Crystal record: KNbV2O8 (R-3)

The starting structure is that of KSbP2O8 (R-3), with P replaced by V, and Sb replaced by Nb.

Method
VASP relaxed the atoms and the lattice in PBE+U, with PBE PAW potentials (O, K_sv, V_pv, Nb_pv), a 520 eV cutoff, Gaussian smearing of 0.05 eV, U = 3.25 eV on V d and 5×5×5 k-points along the computed cell's own vectors. r2SCAN was run once at that geometry, with no U, from the same starting spins. The spins are collinear and spin–orbit coupling is left out, so no moment has an orbital part. An atom's moment is the part within a sphere round it, so the atoms' moments needn't add up to the cell's.

Computing times, on virtual CPUs of a shared Intel Xeon server
Method | k-points | Work | Runs | Total CPU time
PBE+U (VASP) | 5×5×5 | 1 cell of 12 atoms, relaxed | 6 | 3 h
r2SCAN (VASP) | 5×5×5 | 1 cell of 12 atoms, fixed geometry | 1 | 22 min
A total includes any relaxation, mostly from another method's geometry, and further runs for band edges, spin states, other properties or references, whose cells and meshes can differ.

A machine-learned potential finds that the relaxed structure, once disturbed, distorts and gains about 19 meV per atom or more. The PBE+U formation energy is against the pure elements, each relaxed by the same method but with no U on V. It includes the fitted corrections of Wang et al. (2021) that the Materials Project uses: −0.687 eV for each O and −1.700 eV for each V. In a test on known compounds, such values lay typically 0.05 eV per atom from measured enthalpies, and over 0.18 in one case of ten. It doesn't show whether the crystal is stable against other compounds.

Structure
The crystal is trigonal, R-3 (No. 148, hexagonal axes), with a = 5.428 Å, c = 24.416 Å. These and the sites are of the conventional cell, and the computed one has 12 atoms.

Element | Site | Position | Spin moment in PBE+U (μB) | Spin moment in r2SCAN (μB)
O | 6c | 0, 0, 0.1949 | 0.00 | 0.00
O | 18f | 0.3275, 0.2624, 0.0477 | 0.00 | 0.00
K | 3b | 0, 0, 1/2 | 0.00 | 0.00
V | 6c | 0, 0, 0.2626 | 0.00 | 0.00
Nb | 3a | 0, 0, 0 | 0.00 | 0.00

Results
Net spin moment of the 12-atom cell: PBE+U gives 0.00 μB, r2SCAN gives 0.00 μB
Formation energy: PBE+U gives −2.571 eV/atom
Volume: PBE+U gives 17.31 Å³ per atom

In PBE+U the state given has no atom with a moment of 0.1 μB or more, and a gap at the computed k-points. Its spins started with sizes of 3 μB on V and 0.6 μB on Nb. The crystal was first relaxed from a start with parallel spins, and two other patterns of signs were then tried at that geometry. Both ended with much the same moments as the first. An order that wasn't tried may lie lower. The relaxation kept the symmetry of the atoms and their starting spins. Any distortions of under 0.02 Å were then averaged out.